Relaxed structures: Ca2Au4AgGa3

The amount of Al in Ca2Au4AgGa3 was varied, by putting it in place of one Ga atom (8-fold site) in cells of 40 and 20 atoms. In each cell the atoms and the lattice relaxed.

Al substituting for Ga (8-fold site) in Ca2Au4AgGa3 (P-4m2), 8.33% Al, relaxed in r2SCAN:
{"group": "I-4m2", "cell": {"a": 8.645, "c": 22.128}, "sites": [["Ag", "8g", 0.2488, 0.2488, 0], ["Al", "2a", 0, 0, 0], ["Au", "2c", 0, 0.5, 0.25], ["Au", "2d", 0, 0.5, 0.75], ["Au", "4e", 0, 0, 0.2502], ["Au", "8h", 0.2498, 0.2502, 0.25], ["Au", "8i", 0, 0.244, 0.9257], ["Au", "8i", 0, 0.25, 0.4261], ["Ca", "8i", 0, 0.2499, 0.627], ["Ca", "8i", 0, 0.2512, 0.1279], ["Ga", "2b", 0, 0, 0.5], ["Ga", "4f", 0, 0.5, 0.501], ["Ga", "8i", 0, 0.2499, 0.3139], ["Ga", "8i", 0, 0.2501, 0.8136]]}

Al substituting for Ga (8-fold site) in Ca2Au4AgGa3 (P-4m2), 8.33% Al, relaxed in PBEsol:
{"group": "I-4m2", "cell": {"a": 8.54, "c": 22.184}, "sites": [["Ag", "8g", 0.2486, 0.2486, 0.5], ["Al", "2b", 0, 0, 0.5], ["Au", "2c", 0, 0.5, 0.25], ["Au", "2d", 0, 0.5, 0.75], ["Au", "4e", 0, 0, 0.2496], ["Au", "8h", 0.2498, 0.2502, 0.75], ["Au", "8i", 0, 0.2449, 0.4254], ["Au", "8i", 0, 0.2499, 0.9259], ["Ca", "8i", 0, 0.2498, 0.1263], ["Ca", "8i", 0, 0.2513, 0.6272], ["Ga", "2a", 0, 0, 0], ["Ga", "4f", 0, 0.5, 0.0009], ["Ga", "8i", 0, 0.2498, 0.3142], ["Ga", "8i", 0, 0.2501, 0.8146]]}

Al substituting for Ga (8-fold site) in Ca2Au4AgGa3 (P-4m2), 16.7% Al, relaxed in r2SCAN (doubtful: differences from other cells or methods may come from unequal k-meshes, smearings or other settings):
{"group": "I-42m", "cell": {"a": 6.133, "c": 22.007}, "sites": [["Ag", "4c", 0, 0.5, 0], ["Al", "2a", 0, 0, 0], ["Au", "4d", 0, 0.5, 0.25], ["Au", "4e", 0, 0, 0.2498], ["Au", "8i", 0.244, 0.244, 0.9264], ["Ca", "8i", 0.249, 0.249, 0.6279], ["Ga", "2b", 0, 0, 0.5], ["Ga", "8i", 0.2497, 0.2497, 0.3136]]}

Al substituting for Ga (8-fold site) in Ca2Au4AgGa3 (P-4m2), 16.7% Al, relaxed in PBEsol (doubtful: differences from other cells or methods may come from unequal k-meshes, smearings or other settings):
{"group": "I-42m", "cell": {"a": 5.954, "c": 22.707}, "sites": [["Ag", "4c", 0, 0.5, 0], ["Al", "2a", 0, 0, 0], ["Au", "4d", 0, 0.5, 0.25], ["Au", "4e", 0, 0, 0.2506], ["Au", "8i", 0.2437, 0.2437, 0.9248], ["Ca", "8i", 0.2481, 0.2481, 0.6266], ["Ga", "2b", 0, 0, 0.5], ["Ga", "8i", 0.2489, 0.2489, 0.8156]]}
